Relaxed structures: Ti3PtS8

Hydrostatic pressure was applied to Ti3PtS8. The atoms and the lattice relaxed at each pressure.

Ti3PtS8 (R-3m), unstable to distortion according to a learned potential, relaxed in r2SCAN+D3(BJ) (VASP):
{"group": "R-3m", "cell": {"a": 6.791, "c": 17.606}, "sites": [["Pt", "3a", 0, 0, 0], ["S", "6c", 0, 0, 0.2539], ["S", "18h", 0.003, 0.5015, 0.7473], ["Ti", "9e", 0, 0.5, 0]]}

Ti3PtS8 (R-3m), at 1.5 GPa, relaxed in r2SCAN+D3(BJ) (VASP):
{"group": "R-3m", "cell": {"a": 6.747, "c": 17.209}, "sites": [["Pt", "3a", 0, 0, 0], ["S", "6c", 0, 0, 0.2518], ["S", "18h", 0.0027, 0.5014, 0.7495], ["Ti", "9e", 0, 0.5, 0]]}

Ti3PtS8 (R-3m), at 1.5 GPa, relaxed in rev-vdW-DF2 (VASP):
{"group": "R-3m", "cell": {"a": 6.704, "c": 17.262}, "sites": [["Pt", "3a", 0, 0, 0], ["S", "6c", 0, 0, 0.2509], ["S", "18h", 0.0014, 0.5007, 0.7511], ["Ti", "9e", 0, 0.5, 0]]}

Ti3PtS8 (R-3m), at 3 GPa, relaxed in r2SCAN+D3(BJ) (VASP):
{"group": "R-3m", "cell": {"a": 6.706, "c": 16.943}, "sites": [["Pt", "3a", 0, 0, 0], ["S", "6c", 0, 0, 0.2504], ["S", "18h", 0.0024, 0.5012, 0.751], ["Ti", "9e", 0, 0.5, 0]]}

Ti3PtS8 (R-3m), at 3 GPa, relaxed in rev-vdW-DF2 (VASP):
{"group": "R-3m", "cell": {"a": 6.66, "c": 16.996}, "sites": [["Pt", "3a", 0, 0, 0], ["S", "6c", 0, 0, 0.2494], ["S", "18h", 0.0011, 0.5006, 0.7527], ["Ti", "9e", 0, 0.5, 0]]}

Ti3PtS8 (R-3m), at 4.5 GPa, relaxed in r2SCAN+D3(BJ) (VASP):
{"group": "R-3m", "cell": {"a": 6.669, "c": 16.743}, "sites": [["Pt", "3a", 0, 0, 0], ["S", "6c", 0, 0, 0.2492], ["S", "18h", 0.0022, 0.5011, 0.7523], ["Ti", "9e", 0, 0.5, 0]]}

Ti3PtS8 (R-3m), at 4.5 GPa, relaxed in rev-vdW-DF2 (VASP):
{"group": "R-3m", "cell": {"a": 6.614, "c": 16.812}, "sites": [["Pt", "3a", 0, 0, 0], ["S", "6c", 0, 0, 0.2481], ["S", "18h", 0.0005, 0.5003, 0.7541], ["Ti", "9e", 0, 0.5, 0]]}
